Relaxed structures: InN

The amount of C in InN was varied, by putting it in place of one N atom in cells of 36, 16 and 8 atoms. In each cell the atoms and the lattice relaxed.

C substituting for N in InN (P63mc), 25% C, relaxed in PBE (VASP):
8
Lattice="1.7885 0 3.0978 -3.5771 0 0 0 -11.8342 0" pbc="T T T"
In -1.789 -11.828 1.033
N -1.789 -8.206 1.033
In -1.789 -6.01 1.033
N -1.789 -2.168 1.033
N 0 -11.107 2.065
In 0 -8.922 2.065
C 0 -5.156 2.065
In 0 -2.935 2.065
